Computed properties of Ru2Co3Ni9Zn2 (Fmm2)

This crystal was modelled from RuNi6Zn (P4/mmm) by replacing 25% of the Ni by Co in an ordered pattern.

Method
PBEsol: plane-wave DFT (VASP), gave the structure
MACE-MPA-0: machine-learned potential, relaxed for itself
r2SCAN: meta-GGA DFT (VASP), at the PBEsol geometry

Computing times, on virtual CPUs of a shared Intel Xeon server
Method | k-points | One run
PBEsol (VASP) | 6×6×6 | 4.4 min on 16 CPUs
r2SCAN (VASP) | 6×6×6 | 12 min on 16 CPUs
MACE-MPA-0 | n/a | under 1 s on 1 CPU
One run is the wall time to compute the 16-atom cell from scratch, at fixed geometry with those k-points, plus any analysis of its bands, orbitals and charges, which differs between methods.

The density of states is a broadened average over interpolated bands, and can be 20% or more from the value at the Fermi level itself. The spins were started parallel, and another order may lie lower.

Structure
The crystal is orthorhombic (Fmm2). Its primitive cell in POSCAR format:
Ru2Co3Ni9Zn2
1.0
-3.524 3.5416 0
-3.524 -3.5416 0
3.524 0 7.0241
Ni Co Zn Ru
9 3 2 2
Direct
0.9978 0.9978 0.0005
0.5027 0.5027 0.0005
0.247 0.247 0.4993
0.7522 0.7522 0.4993
0.6251 0.1251 0.7502
0.1251 0.6251 0.7502
0.8751 0.8751 0.2502
0.3751 0.3751 0.2502
0.6256 0.6256 0.7512
0.3719 0.8719 0.2438
0.8719 0.3719 0.2438
0.1285 0.1285 0.757
0.2514 0.7492 0.5006
0.7492 0.2514 0.5006
0.0037 0.4976 0.0013
0.4976 0.0037 0.0013

Stability
At 0 K, MACE-MPA-0 finds no imaginary vibration in a supercell of 64 atoms.

Properties
Property | PBEsol | MACE-MPA-0 | r2SCAN
Formation energy (eV/atom) | 0.002 | 0.008 | n/a
Spin moment per atom (μB) | 0.28 | n/a | 0.77
Volume per atom (Å³) | 10.96 | 11.67 | n/a
Bulk modulus (GPa) | n/a | 192 | n/a
Density of states within 0.4 eV of E_F (states/eV per atom) | 1.31 | n/a | 0.93

It has no band gap in PBEsol, and the states at the Fermi level are mainly Ni d and Co d.